Trigonal RbVRe2O8 from first principles

The starting structure is that of RbFeMo2O8 (P-3m1), with Fe replaced by V, and Mo replaced by Re.

VASP relaxed the atoms and the lattice in PBE+U, with PBE PAW potentials (O, V_pv, Rb_sv, Re), a 520 eV cutoff, Gaussian smearing of 0.05 eV, U = 3.25 eV on V d and 5×5×3 k-points along the computed cell's own vectors. r2SCAN was run once at that geometry, with no U, from the same starting spins. The spins are collinear and spin–orbit coupling is left out, so no moment has an orbital part. An atom's moment is the part within a sphere round it, so the atoms' moments needn't add up to the cell's. In a test, such moments on V to Ni lay typically 0.2 to 0.4 μB from measured ordered moments. In a test, a search of spin orders like the one below ended with antiparallel spins for three in four known antiferromagnets, and with parallel ones for seven in eight ferromagnets.

Computing times, on virtual CPUs of a shared server
Method | k-points | Work | Runs | Total CPU time
PBE+U (VASP) | 5×5×3 | 1 cell of 12 atoms, relaxed | 8 | 8.8 h
r2SCAN (VASP) | 5×5×3 | 1 cell of 12 atoms, fixed geometry | 1 | 14 min
A total includes any relaxation, mostly from another method's geometry, and further runs for band edges, spin states, other properties or references, whose cells and meshes can differ.

In a metal, r2SCAN tends to overstate moments. The PBE+U formation energy is against the pure elements, each relaxed by the same method but with no U on V. It includes the fitted corrections of Wang et al. (2021) that the Materials Project uses: −0.687 eV for each O and −1.700 eV for each V. In a test on known compounds, such values lay typically 0.05 eV per atom from measured enthalpies, and over 0.18 in one case of ten. It doesn't show whether the crystal is stable against other compounds.

The crystal is trigonal, P-3m1 (No. 164), with a = 5.857 Å, c = 7.742 Å. These and the sites are of the conventional cell, and the computed one has 12 atoms.

Element | Site | Position | Spin moment in PBE+U (μB) | Spin moment in r2SCAN (μB)
O | 6i | 0.1666, 0.3333, 0.1581 | −0.03 | 0.01
O | 2d | 1/3, 2/3, 0.4606 | 0.00 | 0.06
V | 1a | 0, 0, 0 | 2.41 | 2.30
Rb | 1b | 0, 0, 1/2 | 0.00 | 0.00
Re | 2d | 1/3, 2/3, 0.2326 | −0.19 | 0.48

Property | Method and value
Net spin moment of the 12-atom cell | PBE+U gives 2.00 μB, r2SCAN gives 3.79 μB
Formation energy | PBE+U gives −2.181 eV/atom
Volume | PBE+U gives 19.17 Å³ per atom

In PBE+U the state given has parallel spins, and no gap or one of under 0.1 eV. Its spins started with sizes of 3 μB on V and 1 μB on Re. The crystal was first relaxed from a start with parallel spins, and two other patterns of signs were then tried at that geometry. The first state is the one given. The nearest other had antiparallel spins that cancel, and lay 3 meV per atom of V above it. So small a difference leaves the true order open. The relaxation kept the symmetry of the atoms and their starting spins. Any distortions of under 0.02 Å were then averaged out. r2SCAN reached another spin state than PBE+U did.